Relaxed structures: Mg3Y3PtCu2

In Mg3Y3PtCu2, a fraction x of the Mg atoms was replaced by Cd. Every composition used one cell of 9 atoms with 3 of these sites, and the atoms and the lattice relaxed.

Mg3Y3PtCu2 (P-62m), relaxed in MS-B86bl (VASP):
{"group": "P-62m", "cell": {"a": 7.365, "c": 4.164}, "sites": [["Cu", "2d", "1/3", "2/3", 0.5], ["Mg", "3g", 0, 0.2433, 0.5], ["Pt", "1a", 0, 0, 0], ["Y", "3f", 0, 0.5929, 0]]}

Mg2CdY3PtCu2 (Amm2), relaxed in PBEsol (GPAW):
{"group": "Amm2", "cell": {"a": 4.057, "b": 12.569, "c": 7.309}, "sites": [["Cd", "2b", 0.5, 0, 0.7442], ["Cu", "4e", 0.5, 0.169, 0.4976], ["Mg", "4e", 0.5, 0.1226, 0.1224], ["Pt", "2a", 0, 0, 0.0137], ["Y", "2a", 0, 0, 0.4142], ["Y", "4d", 0, 0.1997, 0.794]]}

Mg2CdY3PtCu2 (Amm2), relaxed in MS-B86bl (VASP):
{"group": "Amm2", "cell": {"a": 4.129, "b": 12.716, "c": 7.396}, "sites": [["Cd", "2b", 0.5, 0, 0.7458], ["Cu", "4e", 0.5, 0.1693, 0.4979], ["Mg", "4e", 0.5, 0.1217, 0.121], ["Pt", "2a", 0, 0, 0.0147], ["Y", "2a", 0, 0, 0.4131], ["Y", "4d", 0, 0.1989, 0.7942]]}

MgCd2Y3PtCu2 (Amm2), relaxed in PBEsol (GPAW):
{"group": "Amm2", "cell": {"a": 4.017, "b": 12.72, "c": 7.261}, "sites": [["Cd", "4e", 0.5, 0.1304, 0.1274], ["Cu", "4e", 0.5, 0.1636, 0.5022], ["Mg", "2b", 0.5, 0, 0.7545], ["Pt", "2a", 0, 0, 0.9907], ["Y", "2a", 0, 0, 0.3948], ["Y", "4d", 0, 0.2054, 0.8004]]}

MgCd2Y3PtCu2 (Amm2), relaxed in MS-B86bl (VASP):
{"group": "Amm2", "cell": {"a": 4.083, "b": 12.869, "c": 7.349}, "sites": [["Cd", "4e", 0.5, 0.1299, 0.8734], ["Cu", "4e", 0.5, 0.163, 0.4982], ["Mg", "2b", 0.5, 0, 0.2428], ["Pt", "2a", 0, 0, 0.0095], ["Y", "2a", 0, 0, 0.6072], ["Y", "4d", 0, 0.2051, 0.1986]]}

Cd3Y3PtCu2 (P-62m), relaxed in PBEsol (GPAW):
{"group": "P-62m", "cell": {"a": 7.323, "c": 3.978}, "sites": [["Cd", "3g", 0, 0.2619, 0.5], ["Cu", "2d", "1/3", "2/3", 0.5], ["Pt", "1a", 0, 0, 0], ["Y", "3f", 0, 0.5996, 0]]}

Cd3Y3PtCu2 (P-62m), relaxed in MS-B86bl (VASP):
{"group": "P-62m", "cell": {"a": 7.415, "c": 4.04}, "sites": [["Cd", "3g", 0, 0.2607, 0.5], ["Cu", "2d", "1/3", "2/3", 0.5], ["Pt", "1a", 0, 0, 0], ["Y", "3f", 0, 0.6011, 0]]}
